Relaxed structures: LiNaO

Biaxial strain was applied to LiNaO in the (001) plane. Positive strain is tensile. Indices refer to the conventional cell of the ordered crystal (P4/nmm). The atoms and the rest of the lattice relaxed, so that the only stress is the imposed one.

LiNaO (P4/nmm), -0.8% biaxial strain in the (001) plane, relaxed in PBEsol (VASP):
{"group": "P4/nmm", "origin": 2, "cell": {"a": 3.337, "c": 5.372}, "sites": [["Li", "2a", 0.25, 0.75, 0], ["Na", "2c", 0.25, 0.25, 0.6427], ["O", "2c", 0.25, 0.25, 0.2004]]}

LiNaO (P4/nmm), -1.6% biaxial strain in the (001) plane, relaxed in PBEsol (VASP):
{"group": "P4/nmm", "origin": 2, "cell": {"a": 3.31, "c": 5.405}, "sites": [["Li", "2a", 0.25, 0.75, 0], ["Na", "2c", 0.25, 0.25, 0.6429], ["O", "2c", 0.25, 0.25, 0.2012]]}

LiNaO (P4/nmm), -2.4% biaxial strain in the (001) plane, relaxed in PBEsol (VASP):
{"group": "P4/nmm", "origin": 2, "cell": {"a": 3.283, "c": 5.438}, "sites": [["Li", "2a", 0.25, 0.75, 0], ["Na", "2c", 0.25, 0.25, 0.6431], ["O", "2c", 0.25, 0.25, 0.2019]]}

LiNaO (P4/nmm), -2.4% biaxial strain in the (001) plane, other dimensions held, relaxed in PBEsol (VASP):
{"group": "P4/nmm", "origin": 2, "cell": {"a": 3.283, "c": 5.34}, "sites": [["Li", "2a", 0.25, 0.75, 0], ["Na", "2c", 0.25, 0.25, 0.6425], ["O", "2c", 0.25, 0.25, 0.202]]}
